Relaxed structures: InSe

In InSe, every Se atom was replaced by S or Te. Each began in the structure of InSe, and the atoms and the lattice relaxed within its symmetry.

InS (R3m), held on the lattice of InSe, relaxed in PBE+D3(BJ) (VASP):
{"group": "R3m", "cell": {"a": 4.038, "c": 24.918}, "sites": [["In", "3a", 0, 0, 0.0007], ["In", "3a", 0, 0, 0.8872], ["S", "3a", 0, 0, 0.1761], ["S", "3a", 0, 0, 0.3783]]}
